Relaxed structures: YMnAl

The outermost plane of Al on both faces of a (100) film of YMnAl was replaced by Ga, As or Pb. The film has 15 atoms in its cell. They relaxed, at the in-plane lattice that an earlier step gave it.

A (100) film of YMnAl, about 10 Å thick (on the ordered crystal's own axes), spin-polarized, relaxed in PBEsol (VASP):
15
Lattice="4.1867 0 0 0 6.7515 0 0 0 21.375" pbc="T T F"
Al 0 5.421 6.397
Y 0 1.946 6.491
Mn 2.093 6.698 6.819
Y 2.093 4.57 8.549
Mn 0 0.042 8.613
Al 2.093 1.498 8.66
Mn 2.093 0.032 10.687
Y 0 2.25 10.687
Al 0 5.405 10.687
Al 2.093 1.498 12.715
Mn 0 0.042 12.762
Y 2.093 4.57 12.826
Mn 2.093 6.698 14.556
Y 0 1.946 14.884
Al 0 5.421 14.978

A (100) film of YMnAl, about 10 Å thick (on the ordered crystal's own axes), with Ga for the outermost Al, spin-polarized, relaxed in PBEsol (VASP):
15
Lattice="4.1867 0 0 0 6.7515 0 0 0 21.5749" pbc="T T F"
Y 0 1.987 6.62
Ga 0 5.386 6.604
Mn 2.093 6.666 6.903
Mn 0 0.069 8.745
Al 2.093 1.496 8.743
Y 2.093 4.565 8.665
Mn 2.093 0.042 10.787
Y 0 2.254 10.787
Al 0 5.404 10.787
Mn 0 0.069 12.83
Al 2.093 1.496 12.832
Y 2.093 4.565 12.909
Mn 2.093 6.666 14.672
Y 0 1.987 14.955
Ga 0 5.386 14.971

A (100) film of YMnAl, about 10 Å thick (on the ordered crystal's own axes), with As for the outermost Al, spin-polarized, relaxed in PBEsol (VASP) (doubtful):
15
Lattice="4.1867 0 0 0 6.7515 0 0 0 21.5749" pbc="T T F"
Y 0 2.225 6.737
As 0 5.181 6.818
Mn 2.093 6.568 6.954
Mn 0 0.092 8.609
Al 2.093 1.515 8.734
Y 2.093 4.552 8.871
Mn 2.093 0.081 10.787
Y 0 2.134 10.787
Al 0 5.555 10.787
Y 2.093 4.552 12.704
Al 2.093 1.515 12.841
Mn 0 0.092 12.966
Mn 2.093 6.568 14.621
Y 0 2.225 14.838
As 0 5.181 14.757

A (100) film of YMnAl, about 10 Å thick (on the ordered crystal's own axes), with Pb for the outermost Al, spin-polarized, relaxed in PBEsol (VASP):
15
Lattice="4.1867 0 0 0 6.7515 0 0 0 21.5749" pbc="T T F"
Pb 0 5.253 6.211
Y 0 1.971 6.579
Mn 2.093 6.738 6.898
Mn 0 0.063 8.692
Y 2.093 4.608 8.696
Al 2.093 1.511 8.76
Mn 2.093 0.06 10.787
Y 0 2.244 10.787
Al 0 5.446 10.787
Al 2.093 1.511 12.815
Mn 0 0.063 12.883
Y 2.093 4.608 12.879
Mn 2.093 6.738 14.677
Y 0 1.971 14.996
Pb 0 5.253 15.364
